Hexagonal GeZnSSe from first principles

GeZnSSe was built from SnZnSSe (P-6m2; itself made from GaSe by substitution) by replacing Sn by Ge.

How was it computed?
The geometry is from rev-vdW-DF2 (VASP, 500 eV cutoff) under symmetry constraints. Single-point runs followed with r2SCAN+rVV10 (VASP).

Computing times, on virtual CPUs of a shared server
Method | k-points | One run
rev-vdW-DF2 (VASP) | 7×7×2 | 2.3 min on 4 CPUs
r2SCAN+rVV10 (VASP) | 7×7×2 | 21 min on 2 CPUs
One run is the wall time to compute the 8-atom cell from scratch, at fixed geometry with those k-points, plus any analysis of its bands, orbitals and charges, which differs between methods.

A machine-learned potential finds that this structure, once disturbed, distorts and gains at least 177 meV per atom.

What does the calculation predict?
Band gap (eV): r2SCAN+rVV10 gives 0.29
Volume per atom (Å³): rev-vdW-DF2 gives 26.94

Local-orbital LDA in the program CP2K disagrees on the volume per atom, giving 24.63 Å³.

Where are the atoms?
The crystal is hexagonal (P-6m2). Its primitive cell in extended XYZ format, in Å:
8
Lattice="3.8912 0 0 -1.9456 3.3699 0 0 0 16.4358" pbc="T T T"
S 1.946 1.123 13.513
S 1.946 1.123 2.923
Zn 1.946 1.123 6.586
Zn 1.946 1.123 9.85
Se 0 2.247 10.454
Se 0 2.247 5.982
Ge 0 0 1.736
Ge 0 0 14.7

Zn has 3 Se at 2.33 Å; Ge has 3 S at 2.54 Å.